Relaxed structures: Cr2O3

Biaxial strain was applied to Cr2O3 in the (10-10) plane. Positive strain is tensile. The atoms and the rest of the lattice relaxed, so that the only stress is the imposed one.

Cr2O3 (R-3c), -2% biaxial strain in the (10-10) plane, spin-polarized, relaxed in r2SCAN (VASP):
{"group": "C2/c", "cell": {"a": 8.751, "b": 4.856, "c": 5.347, "beta": 123.43}, "sites": [["Cr", "8f", 0.0982, 0.251, 0.5431], ["O", "4e", 0, 0.4372, 0.75], ["O", "8f", 0.1532, 0.0985, 0.2521]]}

Cr2O3 (R-3c), -2% biaxial strain in the (10-10) plane, spin-polarized, relaxed in PBEsol (VASP):
{"group": "C2/c", "cell": {"a": 8.589, "b": 4.751, "c": 5.347, "beta": 122.94}, "sites": [["Cr", "8f", 0.0933, 0.251, 0.5325], ["O", "4e", 0, 0.4281, 0.75], ["O", "8f", 0.1582, 0.0944, 0.2547]]}

Cr2O3 (R-3c), -1% biaxial strain in the (10-10) plane, spin-polarized, relaxed in r2SCAN (VASP):
{"group": "C2/c", "cell": {"a": 8.666, "b": 4.905, "c": 5.362, "beta": 122.78}, "sites": [["Cr", "8f", 0.0976, 0.2505, 0.042], ["O", "4e", 0, 0.4401, 0.25], ["O", "8f", 0.1534, 0.0974, 0.751]]}

Cr2O3 (R-3c), -1% biaxial strain in the (10-10) plane, spin-polarized, relaxed in PBEsol (VASP):
{"group": "C2/c", "cell": {"a": 8.493, "b": 4.799, "c": 5.356, "beta": 122.19}, "sites": [["Cr", "8f", 0.0935, 0.2505, 0.032], ["O", "4e", 0, 0.4316, 0.25], ["O", "8f", 0.1579, 0.0934, 0.7523]]}

Cr2O3 (R-3c), +1% biaxial strain in the (10-10) plane, spin-polarized, relaxed in r2SCAN (VASP):
{"group": "C2/c", "cell": {"a": 8.504, "b": 5.004, "c": 5.396, "beta": 121.53}, "sites": [["Cr", "8f", 0.0965, 0.2504, 0.5402], ["O", "4e", 0, 0.0546, 0.75], ["O", "8f", 0.1537, 0.4045, 0.2491]]}

Cr2O3 (R-3c), +1% biaxial strain in the (10-10) plane, spin-polarized, relaxed in PBEsol (VASP):
{"group": "C2/c", "cell": {"a": 8.301, "b": 4.896, "c": 5.377, "beta": 120.68}, "sites": [["Cr", "8f", 0.0942, 0.2504, 0.5312], ["O", "4e", 0, 0.0619, 0.75], ["O", "8f", 0.1573, 0.4083, 0.2478]]}

Cr2O3 (R-3c), +2% biaxial strain in the (10-10) plane, spin-polarized, relaxed in r2SCAN (VASP):
{"group": "C2/c", "cell": {"a": 8.428, "b": 5.054, "c": 5.416, "beta": 120.94}, "sites": [["Cr", "8f", 0.0959, 0.2507, 0.5394], ["O", "4e", 0, 0.0522, 0.75], ["O", "8f", 0.1539, 0.4052, 0.2483]]}

Cr2O3 (R-3c), +2% biaxial strain in the (10-10) plane, spin-polarized, relaxed in PBEsol (VASP):
{"group": "C2/c", "cell": {"a": 8.212, "b": 4.944, "c": 5.39, "beta": 119.96}, "sites": [["Cr", "8f", 0.0945, 0.2508, 0.5308], ["O", "4e", 0, 0.0589, 0.75], ["O", "8f", 0.1571, 0.409, 0.246]]}

Cr2O3 (R-3c), +2% biaxial strain in the (10-10) plane, other dimensions held, spin-polarized, relaxed in r2SCAN (VASP):
{"group": "C2/c", "cell": {"a": 8.582, "b": 5.054, "c": 5.455, "beta": 121.63}, "sites": [["Cr", "8f", 0.0964, 0.2503, 0.5402], ["O", "4e", 0, 0.0534, 0.75], ["O", "8f", 0.1531, 0.4038, 0.2494]]}

Cr2O3 (R-3c), +2% biaxial strain in the (10-10) plane, other dimensions held, spin-polarized, relaxed in PBEsol (VASP):
{"group": "C2/c", "cell": {"a": 8.396, "b": 4.944, "c": 5.445, "beta": 120.93}, "sites": [["Cr", "8f", 0.0943, 0.2502, 0.0325], ["O", "4e", 0, 0.0598, 0.25], ["O", "8f", 0.1561, 0.4073, 0.7488]]}
